Computed properties of Ba4ZnIn (P4/mmm)

Ba4ZnIn was built from Sr4ZnIn (P4/mmm) by replacing Sr by Ba.

Structure relaxed by r2SCAN in our DFT code. Relaxed separately: PBEsol (our DFT code).

Computing times, on virtual CPUs of a shared AMD EPYC server
Method | k-points | One run
r2SCAN (our DFT code) | 9×9×3 | 50 s on 1 CPU
PBEsol (our DFT code) | 9×9×3 | 27 s on 1 CPU
MS0 (VASP) | 9×9×3 | not given
HSE06 (our DFT code) | 7×7×3 | 53 s on 4 CPUs
One run is the wall time to compute the 6-atom cell from scratch, at fixed geometry with those k-points, plus any analysis of its bands, orbitals and charges, which differs between methods.

The plasma energy is the unscreened one, from the bands' slopes on the Fermi surface, which was sampled on a fine grid of its own, and not on the k-mesh. It is not the plasmon's energy, which is shifted by transitions between bands. Among metals that have been measured, Drude fits to optical data mostly come within 10% of such values for simple and noble metals. They are up to about 40% lower for transition metals and their compounds, and lower still for strongly correlated ones. The mean over directions is a root mean square, and can be far from the value in any one direction: here the values in the basal plane and along c differ by a factor of up to 1.6. The resistivity is only the part that phonons cause in a perfect, ordered crystal, by the Boltzmann equation with harmonic phonons and no thermal expansion. In tests, half of 74 compounds measured 1.1 to 2 times r2SCAN's value, or 1.2 to 2.1 times PBEsol's, in part from their defects. A quarter measured more, carbides often several times as much, and a few about a third less than was computed. The mean over directions is the inverse of the mean conductivity, and is near a polycrystal's value.

The crystal is tetragonal (P4/mmm). Its primitive cell in extended XYZ format, in Å:
6
Lattice="4.2273 0 0 0 4.2273 0 0 0 15.5089" pbc="T T T"
Zn 0 0 0
Ba 0 0 5.739
Ba 0 0 9.77
Ba 2.114 2.114 1.893
Ba 2.114 2.114 13.616
In 2.114 2.114 7.754

Formation energy (eV/atom): r2SCAN gives −0.281, PBEsol gives −0.229
Volume per atom (Å³): r2SCAN gives 46.19, PBEsol gives 42.46
Resistivity from phonons at 300 K (mean over directions), in μΩ cm: r2SCAN gives 49.2, PBEsol gives 51.1
Drude plasma energy (mean over directions), in eV: r2SCAN gives 2.90, PBEsol gives 2.81

It has no band gap in r2SCAN. It has none in HSE06 either.

At 0 K, r2SCAN finds no imaginary vibration in a supercell of 108 atoms.